Computed properties of K2CrSe2 (Ibam)

This crystal was built from K2MnSe2 (Ibam) by replacing Mn by Cr.

r2SCAN: meta-GGA DFT, gave the structure
PBEsol: plane-wave DFT, relaxed for itself
PET-OMat-S: machine-learned potential, relaxed for itself
HSE06: hybrid DFT, relaxed for itself

Computing times, on virtual CPUs of a shared AMD EPYC server
Method | k-points | One run
r2SCAN | 7×7×7 | 2.9 min on 2 CPUs
PBEsol | 7×7×7 | 3.3 min on 2 CPUs
r2SCAN+rVV10 | 7×7×7 | 2.4 min on 4 CPUs
HSE06 | 7×7×7 | 5.5 min on 16 CPUs
PET-OMat-S | n/a | under 1 s on 1 CPU
PBEsol+DMFT (w2dynamics) | 6×6×6 | not given
One run is the wall time to compute the 10-atom cell from scratch, at fixed geometry with those k-points, plus any analysis of its bands, orbitals and charges, which differs between methods. DMFT's k-points and times are for primitive cells, which can have fewer atoms, and one run covers its bands and all the iterations of its loop.

The density of states is a broadened average over interpolated bands, and can be 20% or more from the value at the Fermi level itself. Bulk K2CrSe2 was computed with parallel spins. At its relaxed geometry under PBEsol, the lower of two antiparallel starts ends about 35 meV per magnetic atom lower, so the moment, gap and stability given are not the ground state's.

{"space_group": "Ibam (No. 72)", "abc_angstrom": [6.844, 13.576, 6.527], "angles": [90, 90, 90], "sites": [["K", "8j", 0.334, 0.1463, 0], ["Cr", "4a", 0, 0, 0.25], ["Se", "8j", 0.3191, 0.3904, 0]]}

Property | r2SCAN | PBEsol | PET-OMat-S | HSE06
Formation energy (eV/atom) | −1.070 | −0.737 | −0.809 | −1.075
Spin moment per atom (μB) | 0.80 | 0.80 | n/a | 0.80
Volume per atom (Å³) | 30.32 | 29.30 | 31.05 | 31.54
Bulk modulus (GPa) | n/a | n/a | 22 | n/a
Density of states at E_F (states/eV per atom) | 0.37 | 0.49 | n/a | n/a
Highest phonon at Γ (cm⁻¹) | n/a | 231 | 215 | n/a

It has no band gap in r2SCAN, and the states at the Fermi level are mainly Cr d and Se p. Dynamical mean-field theory (PBEsol+DMFT in w2dynamics; U = 4.5 eV and J = 0.7 eV on Cr d; a static U of 3 eV on Se p) describes the paramagnet at 600 K. Such results depend on U and J, and some true Mott insulators stay metals. The paramagnet is a bad metal with frozen moments, and no quasiparticles at the Fermi level. It has unscreened d moments of up to 3.9 μB.

At 0 K, r2SCAN finds a vibration that is very soft or unstable.